Relaxed structures: MgCdZnO3

In MgCdZnO3, one Zn atom in 4 was replaced by Cu, Ga or In. All runs used one cell of 24 atoms, in which the atoms and the lattice relaxed.

Cu substituting for Zn in MgCdZnO3 (P3m1), 1 in 4, spin-polarized, relaxed in PBEsol (VASP):
24
Lattice="6.2403 -0.0677 0.0674 -3.1788 5.3704 -0.0674 0.0836 -0.0483 7.6985" pbc="T T T"
O 0.038 1.665 1.029
O 1.636 4.432 1.029
O 3.129 1.726 1.113
O -1.414 4.349 1.11
Cd 1.582 0.825 2.575
Cd 4.693 0.823 2.618
Cd 0.049 3.504 2.575
Cd 3.136 3.515 2.575
O 6.251 -0.077 4.136
O 3.132 -0.048 4.098
O 1.555 2.635 4.08
O 4.667 2.61 4.098
Mg 3.113 1.735 5.22
Mg -0.021 1.755 5.217
Mg -1.585 4.447 5.171
Mg 1.528 4.439 5.217
O 1.525 0.835 6.409
O 4.591 0.881 6.378
O -0.009 3.537 6.352
O 3.099 3.56 6.409
Cu -3.062 5.3 7.532
Zn -1.481 2.611 7.579
Zn 1.632 2.59 7.608
Zn 0.057 5.275 7.579

Ga substituting for Zn in MgCdZnO3 (P3m1), 1 in 4, relaxed in PBEsol (VASP):
{"group": "P3m1", "cell": {"a": 6.192, "c": 7.796}, "sites": [["Cd", "1b", "1/3", "2/3", 0.3364], ["Cd", "3d", 0.3359, 0.1679, 0.3367], ["Ga", "1a", 0, 0, 0.9869], ["Mg", "1c", "2/3", "1/3", 0.6779], ["Mg", "3d", 0.1675, 0.335, 0.6752], ["O", "1a", 0, 0, 0.5288], ["O", "1b", "1/3", "2/3", 0.8312], ["O", "1c", "2/3", "1/3", 0.1348], ["O", "3d", 0.1582, 0.3163, 0.1303], ["O", "3d", 0.3186, 0.1593, 0.8332], ["O", "3d", 0.5009, 0.0017, 0.5353], ["Zn", "3d", 0.0023, 0.5012, 0.9906]]}

In substituting for Zn in MgCdZnO3 (P3m1), 1 in 4, relaxed in PBEsol (VASP):
{"group": "P3m1", "cell": {"a": 6.255, "c": 7.854}, "sites": [["Cd", "1b", "1/3", "2/3", 0.3383], ["Cd", "3d", 0.3377, 0.1689, 0.3388], ["In", "1a", 0, 0, 0.9902], ["Mg", "1c", "2/3", "1/3", 0.6765], ["Mg", "3d", 0.1687, 0.3374, 0.6716], ["O", "1a", 0, 0, 0.5299], ["O", "1b", "1/3", "2/3", 0.8298], ["O", "1c", "2/3", "1/3", 0.1339], ["O", "3d", 0.1691, 0.3382, 0.1411], ["O", "3d", 0.3327, 0.1663, 0.8263], ["O", "3d", 0.5002, 0.0004, 0.5328], ["Zn", "3d", 0.0013, 0.5006, 0.9898]]}
